Computed properties of Li2ZnSiSe2Te2 (C2)

This crystal was modelled from Cu2ZnSiSe2Te2 (C2) by replacing Cu by Li.

How was it computed?
GPAW relaxed the cell in PBEsol, with GPAW's PBE PAW data sets, plane waves to 550 eV, Gaussian smearing of 0.02 eV. A copy was also relaxed with the hybrid HSE06 (VASP) and the machine-learned potential PET-OMAD-S+D3(BJ).

Computing times, on virtual CPUs of a shared Intel Xeon server
Method | k-points | One run
PBEsol (GPAW) | 5×5×5 | 92 s on 2 CPUs
rMGGAC (VASP) | 5×5×5 | not given
HSE06 (VASP) | 3×3×3 | not given
PET-OMAD-S+D3(BJ) | n/a | under 1 s on 1 CPU
One run is the wall time to compute the 8-atom cell from scratch, at fixed geometry with those k-points, plus any analysis of its bands, orbitals and charges, which differs between methods. Semilocal runs correct the energies, forces and stresses of HSE06 (VASP) for a coarse k-mesh, and a single run's time leaves them out.

Spin-orbit coupling is left out of the properties listed below, though the crystal holds Te. The HSE06 k-mesh is coarse, which can put its gap about 0.05 eV off.

Where are the atoms?
data_Li2ZnSiSe2Te2
_symmetry_space_group_name_H-M 'C2'
_symmetry_Int_Tables_number 5
_cell_length_a 13.405
_cell_length_b 5.733
_cell_length_c 5.656
_cell_angle_alpha 90
_cell_angle_beta 113.24
_cell_angle_gamma 90
loop_
_atom_site_label
_atom_site_fract_x
_atom_site_fract_y
_atom_site_fract_z
Si1 0 0.0244 0.5
Li1 0.2513 0.488 0.7024
Zn1 0 0.4986 0
Se1 0.1104 0.2439 0.3639
Te1 0.3735 0.2678 0.1453

Li has 2 Se at 2.51 to 2.52 and 2 Te at 2.69 to 2.70 Å; Zn has 2 Se at 2.48 and 2 Te at 2.65 Å; Si has 2 Se at 2.29 and 2 Te at 2.53 Å.

What does the calculation predict?
Property | PBEsol | HSE06 | PET-OMAD-S+D3(BJ)
Band gap (eV) | 1.33 | 2.32 | n/a
Formation energy (eV/atom) | −0.624 | −0.784 | −0.602
Volume per atom (Å³) | 24.96 | 25.44 | 23.60
Bulk modulus (GPa) | 36 | n/a | 39
Harmonic-mean hole mass (m_e) | 0.95 | 0.97 | n/a

In PBEsol the gap is nearly direct; the valence edge is mainly Te p and Se p.

What is known of its stability?
At 0 K, PBEsol finds no imaginary vibration at the zone centre.